Ga4Al2Sb3As3 (P-4m2)

Ga4Al2Sb3As3 was derived from Ga4Al2P3As3 (P-4m2; itself made from GaAs by substitution) by replacing P by Sb.

We optimised the atoms and lattice with plane-wave r2SCAN in our DFT code, keeping the symmetry. We then ran G0W0@r2SCAN (VASP) on the result. For comparison we relaxed it with PBEsol (VASP).

Computing times, on virtual CPUs of a shared AMD EPYC server
Method | k-points | One run
r2SCAN (our DFT code) | 6×6×2 | 93 s on 1 CPU
r2SCAN (VASP) | 6×6×2 | not given
PBEsol (VASP) | 6×6×2 | not given
LAK (VASP) | 6×6×2 | not given
TASK (VASP) | 6×6×2 | not given
HSE06 (VASP) | 8×8×2 | not given
r2SCANh (our DFT code) | 3×3×1 | 1.8 min on 1 CPU
G0W0@r2SCAN (VASP) | 6×6×1 | not given
evGW@r2SCAN (VASP) | 4×4×1 | not given
One run is the wall time to compute the 12-atom cell from scratch, at fixed geometry with those k-points, plus any analysis of its bands, orbitals and charges, which differs between methods. HSE06 (VASP) takes its exact exchange from every second k-point along each axis.

The G0W0@r2SCAN gap is rough, as its basis and k-mesh aren't fully converged. Spin-orbit coupling is left out of the properties listed below, though the crystal holds Sb.

The crystal is tetragonal (P-4m2). Its primitive cell in JSON:
{"lattice_angstrom": [[4.1836, 0.0, 0.0], [0.0, 0.0, -4.1836], [0.0, 17.7175, 0.0]], "species": ["Al", "Al", "Sb", "Sb", "Sb", "Ga", "Ga", "Ga", "Ga", "As", "As", "As"], "fractional": [[0.5, 0.0, 0.7436], [0.0, 0.5, 0.2564], [0.5, 0.5, 0.1663], [0.5, 0.5, 0.5], [0.5, 0.5, 0.8337], [0.0, 0.5, 0.9227], [0.5, 0.0, 0.0773], [0.5, 0.0, 0.4112], [0.0, 0.5, 0.5888], [0.0, 0.0, 0.0], [0.0, 0.0, 0.3333], [0.0, 0.0, 0.6667]]}

Property | r2SCAN | G0W0@r2SCAN | PBEsol
Band gap (eV) | 0.58 | 1.08 | 0.14
Formation energy (eV/atom) | −0.340 | n/a | −0.198
Volume per atom (Å³) | 25.84 | n/a | 25.74
Bulk modulus (GPa) | n/a | n/a | 59

In r2SCAN the gap is direct; the valence edge is mainly Sb p and As p; the conduction edge is mainly Ga s and As s. evGW@r2SCAN tends to overestimate gaps. The self-consistent evGW@r2SCAN in the program VASP gives a band gap of 1.14 eV.

At 0 K, PBEsol finds no imaginary vibration at the zone centre.